Relaxed structures: TiMoTe4

In TiMoTe4, every Ti atom was replaced by Zr or Hf. Each began in the structure of TiMoTe4, and the atoms and the lattice relaxed within its symmetry.

HfMoTe4 (Pm), held on the lattice of TiMoTe4, relaxed in PBE+D3(BJ) (VASP):
{"group": "Pm", "cell": {"a": 6.562, "b": 3.412, "c": 13.065, "beta": 90.06}, "sites": [["Hf", "1a", 0.2235, 0, 0.9947], ["Hf", "1b", 0.2765, 0.5, 0.4947], ["Mo", "1a", 0.6492, 0, 0.5056], ["Mo", "1b", 0.8508, 0.5, 0.0056], ["Te", "1a", 0.0162, 0, 0.6132], ["Te", "1a", 0.408, 0, 0.3356], ["Te", "1a", 0.6152, 0, 0.8898], ["Te", "1a", 0.9523, 0, 0.1611], ["Te", "1b", 0.0914, 0.5, 0.8356], ["Te", "1b", 0.4843, 0.5, 0.1133], ["Te", "1b", 0.5482, 0.5, 0.6611], ["Te", "1b", 0.8843, 0.5, 0.3897]]}
